Relaxed structures: Ge7Si

The amount of As in Ge7Si was varied, by putting it in place of one Ge atom (site 2 of 7) in cells of 32 and 8 atoms. In each cell the atoms and the lattice relaxed.

Ge7Si (R3m), relaxed in PBEsol (VASP):
{"group": "R3m", "cell": {"a": 3.987, "c": 39.016}, "sites": [["Ge", "3a", 0, 0, 0.0619], ["Ge", "3a", 0, 0, 0.251], ["Ge", "3a", 0, 0, 0.5003], ["Ge", "3a", 0, 0, 0.5632], ["Ge", "3a", 0, 0, 0.7497], ["Ge", "3a", 0, 0, 0.8125], ["Ge", "3a", 0, 0, 0.9988], ["Si", "3a", 0, 0, 0.3125]]}

As substituting for Ge (site 2 of 7) in Ge7Si (R3m), 3.57% As, relaxed in PBEsol (VASP):
{"group": "R3m", "cell": {"a": 8.009, "c": 39.092}, "sites": [["As", "3a", 0, 0, 0.2509], ["Ge", "3a", 0, 0, 0.0622], ["Ge", "3a", 0, 0, 0.5], ["Ge", "3a", 0, 0, 0.5628], ["Ge", "3a", 0, 0, 0.7494], ["Ge", "3a", 0, 0, 0.8126], ["Ge", "3a", 0, 0, 0.9991], ["Ge", "9b", 0.0008, 0.5004, 0.062], ["Ge", "9b", 0.0032, 0.5016, 0.2517], ["Ge", "9b", 0.008, 0.504, 0.5628], ["Ge", "9b", 0.1667, 0.3334, 0.0829], ["Ge", "9b", 0.167, 0.334, 0.3321], ["Ge", "9b", 0.167, 0.334, 0.1457], ["Ge", "9b", 0.1672, 0.3344, 0.8332], ["Si", "3a", 0, 0, 0.3129], ["Si", "9b", 0.167, 0.3339, 0.6463]]}

As substituting for Ge (site 2 of 7) in Ge7Si (R3m), 14.3% As, relaxed in PBEsol (VASP):
8
Lattice="-2.037 3.5282 0 2.037 3.5282 0 0 2.3521 -12.7433" pbc="T T T"
Ge 0 2.352 -10.378
Ge 0 7.056 -9.604
Ge 0 7.056 -7.137
Ge 0 4.704 -6.375
Ge 0 4.704 -3.907
As 0 2.352 -3.15
Si 0 2.352 -0.757
Ge 0 7.056 -0.107
